Computed properties of Ti2TaMo3 (Cmm2)

The starting structure is that of Mo (Im-3m), with 1/3 of the Mo replaced by Ti and 1/6 of the Mo replaced by Ta in one ordered arrangement.

How was it computed?
The geometry is from r2SCAN (our DFT code, 500 eV cutoff) under symmetry constraints. Values from PBEsol (our DFT code) follow a separate relaxation.

Computing times, on virtual CPUs of a shared Intel Xeon server
Method | k-points | One run
r2SCAN (our DFT code) | 14×14×3 | 2.3 min on 1 CPU
PBEsol (our DFT code) | 14×14×3 | 75 s on 1 CPU
MN15-L (VASP) | 14×14×3 | not given
r2SCAN+SOC (our DFT code) | 14×14×3 | 2.8 min on 2 CPUs
HSE06 (our DFT code) | 11×11×3 | 2.6 min on 4 CPUs
One run is the wall time to compute the 6-atom cell from scratch, at fixed geometry with those k-points, plus any analysis of its bands, orbitals and charges, which differs between methods.

The plasma energy is the unscreened one, from the bands' slopes on the Fermi surface, which was sampled on a fine grid of its own, and not on the k-mesh. It is not the plasmon's energy, which is shifted by transitions between bands. Among metals that have been measured, Drude fits to optical data mostly come within 10% of such values for simple and noble metals. They are up to about 40% lower for transition metals and their compounds, and lower still for strongly correlated ones. The mean over directions is a root mean square. Spin-orbit coupling can matter with Ta: in tests on metals with 5d elements, it lowered the plasma energy by 5% typically and 17% at most. The resistivity is only the part that phonons cause in a perfect, ordered crystal, by the Boltzmann equation with harmonic phonons and no thermal expansion. In tests, half of 74 compounds measured 1.1 to 2 times r2SCAN's value, or 1.2 to 2.1 times PBEsol's, in part from their defects. A quarter measured more, carbides often several times as much, and a few about a third less than was computed. Spin-orbit coupling is left out, and can matter with Ta: in tests with Ta, W, Re, Ir and Pt, leaving it out put the resistivity 4 to 36% low. With a mean free path under about 3 nm a real metal's resistivity begins to saturate. That is left out, and may be why PBEsol puts titanium's and vanadium's about 25% high. Vanadium's is 60% high in r2SCAN, which makes its coupling too strong. The mean over directions is the inverse of the mean conductivity, and is near a polycrystal's value.

Where are the atoms?
data_Ti2TaMo3
_symmetry_space_group_name_H-M 'Cmm2'
_symmetry_Int_Tables_number 35
_cell_length_a 3.177
_cell_length_b 4.603
_cell_length_c 13.33
_cell_angle_alpha 90
_cell_angle_beta 90
_cell_angle_gamma 90
loop_
_atom_site_label
_atom_site_fract_x
_atom_site_fract_y
_atom_site_fract_z
Ti1 0 0 0.9918
Ti2 0 0.5 0.5023
Mo1 0 0.5 0.8274
Mo2 0 0 0.6681
Mo3 0 0 0.3389
Ta1 0 0.5 0.1715

What does the calculation predict?
Formation energy (eV/atom): r2SCAN gives −0.039, PBEsol gives −0.051
Volume per atom (Å³): r2SCAN gives 16.24, PBEsol gives 15.84
Resistivity from phonons at 300 K (mean over directions), in μΩ cm: r2SCAN gives 30.7, PBEsol gives 24.6
Drude plasma energy (mean over directions), in eV: r2SCAN gives 5.71, PBEsol gives 5.89

It has no band gap in r2SCAN, and the states at the Fermi level are mainly Ti d and Mo d. It has none in HSE06 either.

What is known of its stability?
At 0 K, r2SCAN finds no imaginary vibration in a supercell of 300 atoms.